CdZn5S3Te3 (P3m1)

The starting structure is that of ZnS (P6_3mc), with 1/2 of the S replaced by Te and 1/6 of the Zn replaced by Cd in one ordered arrangement.

How was it computed?
LDA: plane-wave DFT (VASP), gave the structure
PET-OMAD-S: machine-learned potential, relaxed for itself
LAK: meta-GGA DFT (VASP), at the LDA geometry

Computing times, on virtual CPUs of a shared server
Method | k-points | One run
LDA (VASP) | 8×8×1 | 3.6 min on 1 CPU
LAK (VASP) | 8×8×1 | 25 min on 2 CPUs
PET-OMAD-S | n/a | under 1 s on 1 CPU
One run is the wall time to compute the 12-atom cell from scratch, at fixed geometry with those k-points, plus any analysis of its bands, orbitals and charges, which differs between methods.

Spin-orbit coupling is left out of the properties listed below, though the crystal holds Te. The formation energy's elemental references include the S8 molecule.

Where are the atoms?
data_CdZn5S3Te3
_symmetry_space_group_name_H-M 'P3m1'
_symmetry_Int_Tables_number 156
_cell_length_a 4.033
_cell_length_b 4.033
_cell_length_c 20.089
_cell_angle_alpha 90
_cell_angle_beta 90
_cell_angle_gamma 120
loop_
_atom_site_label
_atom_site_fract_x
_atom_site_fract_y
_atom_site_fract_z
S1 0.3333 0.6667 0.0385
S2 0.6667 0.3333 0.3631
S3 0.6667 0.3333 0.8918
Zn1 0.3333 0.6667 0.1524
Zn2 0 0 0.3319
Zn3 0.3333 0.6667 0.8612
Zn4 0.6667 0.3333 0.4771
Zn5 0.6667 0.3333 0.0069
Cd1 0 0 0.664
Te1 0 0 0.5285
Te2 0 0 0.2028
Te3 0.3333 0.6667 0.7319

Cd has 4 Te at 2.70 to 2.72 Å.

What does the calculation predict?
Method | Band gap (eV) | Formation energy (eV/atom) | Volume per atom (Å³) | Bulk modulus (GPa)
LDA | 0.00 | −0.527 | 23.59 | n/a
PET-OMAD-S | n/a | −0.509 | 24.33 | 55
LAK | 0.46 | n/a | n/a | n/a

It has no band gap in LDA. The force field Stillinger-Weber disagrees on the bulk modulus, giving 88 GPa.

What is known of its stability?
At 0 K, PET-OMAD-S finds no imaginary vibration in a supercell of 48 atoms.